Relaxed structures: SiSSe

In a sheet of SiSSe, one Se atom in 12 was replaced by As, I or Bi. All runs used one cell of 36 atoms, in which the atoms and the in-plane lattice relaxed.

As substituting for Se in a sheet of SiSSe, 1 in 12, spin-polarized, relaxed in PBE (VASP):
36
Lattice="10.1781 5.8763 0 -10.1781 5.8763 0 0 0 15.7589" pbc="T T F"
As 0 0 6.47
Se -5.087 2.937 6.479
Se -1.68 2.936 6.481
Se 1.68 2.936 6.481
Se 5.087 2.937 6.479
Se -6.796 5.863 6.481
Se -3.393 5.876 6.462
Se 0 5.879 6.479
Se 3.393 5.876 6.462
Se 6.796 5.863 6.481
Se -1.702 8.83 6.481
Se 1.702 8.83 6.481
Si -3.387 3.916 7.937
Si 3.387 3.916 7.937
Si -5.093 6.852 7.937
Si -1.698 6.861 7.937
Si 1.698 6.861 7.937
Si 5.093 6.852 7.937
Si -1.661 0.959 8.017
Si 1.661 0.959 8.017
Si -6.793 3.922 7.963
Si 0 3.909 7.963
Si 6.793 3.922 7.963
Si 0 9.834 8.017
S -3.381 1.952 9.249
S 3.381 1.952 9.249
S -5.078 4.892 9.244
S -1.698 4.909 9.244
S 1.698 4.909 9.244
S 5.078 4.892 9.244
S -3.402 7.828 9.244
S 0 7.849 9.249
S 3.402 7.828 9.244
S 0 2.009 9.336
S -8.439 4.872 9.336
S 8.439 4.872 9.336

I substituting for Se in a sheet of SiSSe, 1 in 12, spin-polarized, relaxed in PBE (VASP):
36
Lattice="10.2629 5.9253 0 -10.2629 5.9253 0 0 0 15.7589" pbc="T T F"
I 0 0 5.948
Se -5.125 2.959 6.523
Se -1.747 2.98 6.513
Se 1.747 2.98 6.513
Se 5.125 2.959 6.523
Se -6.809 5.949 6.513
Se -3.421 5.925 6.518
Se 0 5.932 6.523
Se 3.421 5.925 6.518
Se 6.809 5.949 6.513
Se -1.707 8.847 6.513
Se 1.707 8.847 6.513
Si -1.827 1.055 7.985
Si 1.827 1.055 7.985
Si -6.831 3.944 7.953
Si 6.831 3.944 7.953
Si -3.434 3.973 7.988
Si 0 3.963 7.953
Si 3.434 3.973 7.988
Si -5.105 6.913 7.988
Si -1.724 6.89 7.988
Si 1.724 6.89 7.988
Si 5.105 6.913 7.988
Si 0 9.741 7.985
S 0 1.901 9.17
S -8.617 4.975 9.17
S 8.617 4.975 9.17
S -3.437 1.984 9.301
S 3.437 1.984 9.301
S -5.133 4.947 9.285
S -1.718 4.932 9.285
S 1.718 4.932 9.285
S 5.133 4.947 9.285
S -3.412 7.897 9.285
S 0 7.882 9.301
S 3.412 7.897 9.285

Bi substituting for Se in a sheet of SiSSe, 1 in 12, spin-polarized, relaxed in PBE (VASP):
36
Lattice="10.2037 5.8911 0 -10.2037 5.8911 0 0 0 15.7589" pbc="T T F"
Bi 0 0 6.043
Se -1.678 2.931 6.486
Se 1.678 2.931 6.486
Se -5.112 2.951 6.485
Se 5.112 2.951 6.485
Se -6.826 5.879 6.486
Se -3.401 5.891 6.462
Se 0 5.879 6.485
Se 3.401 5.891 6.462
Se 6.826 5.879 6.486
Se -1.699 8.863 6.486
Se 1.699 8.863 6.486
Si -6.81 3.932 7.954
Si -3.42 3.938 7.951
Si 0 3.918 7.954
Si 3.42 3.938 7.951
Si 6.81 3.932 7.954
Si -5.083 6.884 7.951
Si -1.7 6.851 7.951
Si 1.7 6.851 7.951
Si 5.083 6.884 7.951
Si -1.73 0.999 8.089
Si 1.73 0.999 8.089
Si 0 9.785 8.089
S -5.117 4.908 9.246
S -1.692 4.897 9.246
S 1.692 4.897 9.246
S 5.117 4.908 9.246
S -3.395 7.869 9.246
S 3.395 7.869 9.246
S -3.418 1.974 9.285
S 0 1.999 9.331
S 3.418 1.974 9.285
S -8.473 4.892 9.331
S 8.473 4.892 9.331
S 0 7.835 9.285
